Relaxed structures: InAl2As3

In InAl2As3, a fraction x of the As atoms was replaced by P. Every composition used one cell of 12 atoms with 6 of these sites, and the atoms and the lattice relaxed.

InAl2As2P (P3m1), relaxed in PBEsol (GPAW):
{"group": "P3m1", "cell": {"a": 4.047, "c": 20.028}, "sites": [["Al", "1a", 0, 0, 0.8301], ["Al", "1c", "2/3", "1/3", 0.3299], ["Al", "1c", "2/3", "1/3", 0.6757], ["Al", "1c", "2/3", "1/3", 0.9937], ["As", "1a", 0, 0, 0.6355], ["As", "1a", 0, 0, 0.9535], ["As", "1c", "2/3", "1/3", 0.1161], ["As", "1c", "2/3", "1/3", 0.4525], ["In", "1a", 0, 0, 0.1683], ["In", "1a", 0, 0, 0.5046], ["P", "1a", 0, 0, 0.2954], ["P", "1c", "2/3", "1/3", 0.7948]]}
